Computed properties of TaReSSe3 (P3m1)

TaReSSe3 was derived from WReSSe3 (P3m1; itself made from WSe2 by substitution) by replacing W by Ta.

Method
Structure relaxed by PBE+D3(BJ) in the program VASP. Also run on that structure: rSCAN (VASP).

Computing times, on virtual CPUs of a shared server
Method | k-points | One run
PBE+D3(BJ) (VASP) | 13×13×3 | 3.1 min on 2 CPUs
rSCAN (VASP) | 13×13×3 | 9.2 min on 4 CPUs
One run is the wall time to compute the 6-atom cell from scratch, at fixed geometry with those k-points, plus any analysis of its bands, orbitals and charges, which differs between methods.

A machine-learned potential finds that this structure, once disturbed, distorts and gains at least 23 meV per atom. The density of states is a broadened average over interpolated bands, and can be 20% or more from the value at the Fermi level itself. The formation energy's elemental references include the S8 molecule. The spins were started parallel, and another order may lie lower.

Structure
data_TaReSSe3
_symmetry_space_group_name_H-M 'P3m1'
_symmetry_Int_Tables_number 156
_cell_length_a 3.357
_cell_length_b 3.357
_cell_length_c 12.159
_cell_angle_alpha 90
_cell_angle_beta 90
_cell_angle_gamma 120
loop_
_atom_site_label
_atom_site_fract_x
_atom_site_fract_y
_atom_site_fract_z
S1 0.3333 0.6667 0.8722
Se1 0.6667 0.3333 0.3899
Se2 0.3333 0.6667 0.6224
Se3 0.6667 0.3333 0.1097
Ta1 0.3333 0.6667 0.2497
Re1 0.6667 0.3333 0.7562

Properties
Property | Method and value
Formation energy (eV/atom) | PBE+D3(BJ) gives −0.526
Spin moment per atom (μB) | PBE+D3(BJ) gives 0.04, rSCAN gives 0.08
Volume per atom (Å³) | PBE+D3(BJ) gives 19.78
Density of states at E_F (states/eV per atom) | PBE+D3(BJ) gives 0.73, rSCAN gives 0.60

It has no band gap in PBE+D3(BJ), and the states at the Fermi level are mainly Re d and Ta d.